Relaxed structures: Mo2SSe3

A uniaxial stress strained a sheet of Mo2SSe3 in its plane, at right angles to a shortest lattice vector. Positive strain is tensile. The atoms and the rest of the lattice relaxed, so that the only stress is the imposed one.

A sheet of Mo2SSe3, -1% uniaxial strain in its plane, at right angles to a shortest lattice vector, relaxed in PBEsol (GPAW):
6
Lattice="0 3.2415 0 -5.5417 0 0 0 0 16.4112" pbc="T T F"
Se -4.56 1.621 6.512
S -1.785 0 6.682
Mo -3.623 0 8.196
Mo -0.883 1.621 8.197
Se -1.785 0 9.899
Se -4.559 1.621 9.868

A sheet of Mo2SSe3, +1% uniaxial strain in its plane, at right angles to a shortest lattice vector, relaxed in PBEsol (GPAW):
6
Lattice="0 3.2275 0 -5.6536 0 0 0 0 16.4112" pbc="T T F"
Se -4.655 1.614 6.523
S -1.824 0 6.69
Mo -3.688 0 8.196
Mo -0.897 1.614 8.198
Se -1.824 0 9.892
Se -4.654 1.614 9.857

A sheet of Mo2SSe3, +2% uniaxial strain in its plane, at right angles to a shortest lattice vector, relaxed in PBEsol (GPAW):
6
Lattice="0 3.2211 0 -5.7096 0 0 0 0 16.4112" pbc="T T F"
Se -4.703 1.611 6.528
S -1.844 0 6.694
Mo -3.721 0 8.196
Mo -0.904 1.611 8.198
Se -1.844 0 9.888
Se -4.702 1.611 9.852

A sheet of Mo2SSe3, +2% uniaxial strain in its plane, at right angles to a shortest lattice vector, other dimensions held, relaxed in PBEsol (GPAW):
6
Lattice="0 3.2343 0 -5.7096 0 0 0 0 16.4112" pbc="T T F"
Se -4.702 1.617 6.53
S -1.843 0 6.696
Mo -3.722 0 8.196
Mo -0.905 1.617 8.198
Se -4.701 1.617 9.849
Se -1.843 0 9.886
